Relaxed structures: W5AlN6

In W5AlN6, every Al atom was replaced by Si, Ti, V or Mo. Each began in the structure of W5AlN6, and the atoms and the lattice relaxed within its symmetry.

W5AlN6 (P3m1), relaxed in HSE06:
{"group": "P3m1", "cell": {"a": 2.933, "c": 18.337}, "sites": [["Al", "1b", "1/3", "2/3", 0.125], ["N", "1b", "1/3", "2/3", 0.0217], ["N", "1b", "1/3", "2/3", 0.3371], ["N", "1b", "1/3", "2/3", 0.6794], ["N", "1c", "2/3", "1/3", 0.1599], ["N", "1c", "2/3", "1/3", 0.5051], ["N", "1c", "2/3", "1/3", 0.8507], ["W", "1b", "1/3", "2/3", 0.4423], ["W", "1b", "1/3", "2/3", 0.7873], ["W", "1c", "2/3", "1/3", 0.2715], ["W", "1c", "2/3", "1/3", 0.6135], ["W", "1c", "2/3", "1/3", 0.9567]]}

W5AlN6 (P3m1), relaxed in HISS+SOC:
{"group": "P3m1", "cell": {"a": 2.917, "c": 18.346}, "sites": [["Al", "1b", "1/3", "2/3", 0.125], ["N", "1b", "1/3", "2/3", 0.022], ["N", "1b", "1/3", "2/3", 0.3371], ["N", "1b", "1/3", "2/3", 0.6796], ["N", "1c", "2/3", "1/3", 0.1593], ["N", "1c", "2/3", "1/3", 0.5046], ["N", "1c", "2/3", "1/3", 0.8517], ["W", "1b", "1/3", "2/3", 0.4417], ["W", "1b", "1/3", "2/3", 0.7875], ["W", "1c", "2/3", "1/3", 0.2706], ["W", "1c", "2/3", "1/3", 0.6135], ["W", "1c", "2/3", "1/3", 0.9573]]}

W5SiN6 (P3m1), relaxed in PBEsol:
{"group": "P3m1", "cell": {"a": 2.878, "c": 18.632}, "sites": [["N", "1b", "1/3", "2/3", 0.0285], ["N", "1b", "1/3", "2/3", 0.3359], ["N", "1b", "1/3", "2/3", 0.6804], ["N", "1c", "2/3", "1/3", 0.152], ["N", "1c", "2/3", "1/3", 0.5081], ["N", "1c", "2/3", "1/3", 0.8517], ["Si", "1b", "1/3", "2/3", 0.1203], ["W", "1b", "1/3", "2/3", 0.4428], ["W", "1b", "1/3", "2/3", 0.7868], ["W", "1c", "2/3", "1/3", 0.2698], ["W", "1c", "2/3", "1/3", 0.6149], ["W", "1c", "2/3", "1/3", 0.9589]]}

W5SiN6 (P3m1), relaxed in HSE06:
{"group": "P3m1", "cell": {"a": 2.878, "c": 18.601}, "sites": [["N", "1b", "1/3", "2/3", 0.0289], ["N", "1b", "1/3", "2/3", 0.3361], ["N", "1b", "1/3", "2/3", 0.6804], ["N", "1c", "2/3", "1/3", 0.1509], ["N", "1c", "2/3", "1/3", 0.5081], ["N", "1c", "2/3", "1/3", 0.8514], ["Si", "1b", "1/3", "2/3", 0.1203], ["W", "1b", "1/3", "2/3", 0.4432], ["W", "1b", "1/3", "2/3", 0.7867], ["W", "1c", "2/3", "1/3", 0.27], ["W", "1c", "2/3", "1/3", 0.6148], ["W", "1c", "2/3", "1/3", 0.9591]]}

W5SiN6 (P3m1), relaxed in HISS+SOC:
{"group": "P3m1", "cell": {"a": 2.867, "c": 18.565}, "sites": [["N", "1b", "1/3", "2/3", 0.0294], ["N", "1b", "1/3", "2/3", 0.3361], ["N", "1b", "1/3", "2/3", 0.6804], ["N", "1c", "2/3", "1/3", 0.1505], ["N", "1c", "2/3", "1/3", 0.5078], ["N", "1c", "2/3", "1/3", 0.8516], ["Si", "1b", "1/3", "2/3", 0.1204], ["W", "1b", "1/3", "2/3", 0.4428], ["W", "1b", "1/3", "2/3", 0.7869], ["W", "1c", "2/3", "1/3", 0.2699], ["W", "1c", "2/3", "1/3", 0.6148], ["W", "1c", "2/3", "1/3", 0.9594]]}

W5TiN6 (P3m1), unstable to distortion according to a learned potential, relaxed in HSE06:
{"group": "P3m1", "cell": {"a": 2.951, "c": 18.453}, "sites": [["N", "1b", "1/3", "2/3", 0.0182], ["N", "1b", "1/3", "2/3", 0.339], ["N", "1b", "1/3", "2/3", 0.6786], ["N", "1c", "2/3", "1/3", 0.1663], ["N", "1c", "2/3", "1/3", 0.5068], ["N", "1c", "2/3", "1/3", 0.847], ["Ti", "1b", "1/3", "2/3", 0.1223], ["W", "1b", "1/3", "2/3", 0.4453], ["W", "1b", "1/3", "2/3", 0.7855], ["W", "1c", "2/3", "1/3", 0.2744], ["W", "1c", "2/3", "1/3", 0.6138], ["W", "1c", "2/3", "1/3", 0.9529]]}

W5TiN6 (P3m1), unstable to distortion according to a learned potential, relaxed in HISS+SOC:
{"group": "P3m1", "cell": {"a": 2.942, "c": 18.414}, "sites": [["N", "1b", "1/3", "2/3", 0.0188], ["N", "1b", "1/3", "2/3", 0.3388], ["N", "1b", "1/3", "2/3", 0.6789], ["N", "1c", "2/3", "1/3", 0.1653], ["N", "1c", "2/3", "1/3", 0.5069], ["N", "1c", "2/3", "1/3", 0.847], ["Ti", "1b", "1/3", "2/3", 0.1226], ["W", "1b", "1/3", "2/3", 0.445], ["W", "1b", "1/3", "2/3", 0.7855], ["W", "1c", "2/3", "1/3", 0.2739], ["W", "1c", "2/3", "1/3", 0.6141], ["W", "1c", "2/3", "1/3", 0.9531]]}

W5VN6 (P3m1), relaxed in PBEsol:
{"group": "P3m1", "cell": {"a": 2.906, "c": 18.641}, "sites": [["N", "1b", "1/3", "2/3", 0.0215], ["N", "1b", "1/3", "2/3", 0.3367], ["N", "1b", "1/3", "2/3", 0.6786], ["N", "1c", "2/3", "1/3", 0.1657], ["N", "1c", "2/3", "1/3", 0.5076], ["N", "1c", "2/3", "1/3", 0.8494], ["V", "1b", "1/3", "2/3", 0.1206], ["W", "1b", "1/3", "2/3", 0.4432], ["W", "1b", "1/3", "2/3", 0.7851], ["W", "1c", "2/3", "1/3", 0.2716], ["W", "1c", "2/3", "1/3", 0.6139], ["W", "1c", "2/3", "1/3", 0.9559]]}

W5VN6 (P3m1), relaxed in HSE06:
{"group": "P3m1", "cell": {"a": 2.912, "c": 18.547}, "sites": [["N", "1b", "1/3", "2/3", 0.0233], ["N", "1b", "1/3", "2/3", 0.3361], ["N", "1b", "1/3", "2/3", 0.6786], ["N", "1c", "2/3", "1/3", 0.1639], ["N", "1c", "2/3", "1/3", 0.5075], ["N", "1c", "2/3", "1/3", 0.8496], ["V", "1b", "1/3", "2/3", 0.1212], ["W", "1b", "1/3", "2/3", 0.4432], ["W", "1b", "1/3", "2/3", 0.7852], ["W", "1c", "2/3", "1/3", 0.271], ["W", "1c", "2/3", "1/3", 0.6139], ["W", "1c", "2/3", "1/3", 0.9564]]}

W5VN6 (P3m1), relaxed in HISS+SOC:
{"group": "P3m1", "cell": {"a": 2.902, "c": 18.497}, "sites": [["N", "1b", "1/3", "2/3", 0.0241], ["N", "1b", "1/3", "2/3", 0.3358], ["N", "1b", "1/3", "2/3", 0.6788], ["N", "1c", "2/3", "1/3", 0.1631], ["N", "1c", "2/3", "1/3", 0.5073], ["N", "1c", "2/3", "1/3", 0.8498], ["V", "1b", "1/3", "2/3", 0.1217], ["W", "1b", "1/3", "2/3", 0.4428], ["W", "1b", "1/3", "2/3", 0.7855], ["W", "1c", "2/3", "1/3", 0.2705], ["W", "1c", "2/3", "1/3", 0.6141], ["W", "1c", "2/3", "1/3", 0.9568]]}

W5MoN6 (P3m1), relaxed in r2SCAN:
{"group": "P3m1", "cell": {"a": 2.906, "c": 19.174}, "sites": [["Mo", "1b", "1/3", "2/3", 0.1154], ["N", "1b", "1/3", "2/3", 0.0115], ["N", "1b", "1/3", "2/3", 0.3428], ["N", "1b", "1/3", "2/3", 0.6775], ["N", "1c", "2/3", "1/3", 0.1766], ["N", "1c", "2/3", "1/3", 0.5104], ["N", "1c", "2/3", "1/3", 0.845], ["W", "1b", "1/3", "2/3", 0.4469], ["W", "1b", "1/3", "2/3", 0.7814], ["W", "1c", "2/3", "1/3", 0.2794], ["W", "1c", "2/3", "1/3", 0.6142], ["W", "1c", "2/3", "1/3", 0.9489]]}

W5MoN6 (P3m1), relaxed in HSE06:
{"group": "P3m1", "cell": {"a": 2.899, "c": 19.01}, "sites": [["Mo", "1b", "1/3", "2/3", 0.1156], ["N", "1b", "1/3", "2/3", 0.012], ["N", "1b", "1/3", "2/3", 0.3423], ["N", "1b", "1/3", "2/3", 0.6775], ["N", "1c", "2/3", "1/3", 0.1761], ["N", "1c", "2/3", "1/3", 0.5103], ["N", "1c", "2/3", "1/3", 0.8451], ["W", "1b", "1/3", "2/3", 0.4469], ["W", "1b", "1/3", "2/3", 0.7816], ["W", "1c", "2/3", "1/3", 0.279], ["W", "1c", "2/3", "1/3", 0.6142], ["W", "1c", "2/3", "1/3", 0.9493]]}

W5MoN6 (P3m1), relaxed in HISS+SOC:
{"group": "P3m1", "cell": {"a": 2.89, "c": 18.962}, "sites": [["Mo", "1b", "1/3", "2/3", 0.1157], ["N", "1b", "1/3", "2/3", 0.0124], ["N", "1b", "1/3", "2/3", 0.3418], ["N", "1b", "1/3", "2/3", 0.6775], ["N", "1c", "2/3", "1/3", 0.1762], ["N", "1c", "2/3", "1/3", 0.5101], ["N", "1c", "2/3", "1/3", 0.8455], ["W", "1b", "1/3", "2/3", 0.4465], ["W", "1b", "1/3", "2/3", 0.7819], ["W", "1c", "2/3", "1/3", 0.2786], ["W", "1c", "2/3", "1/3", 0.6142], ["W", "1c", "2/3", "1/3", 0.9496]]}
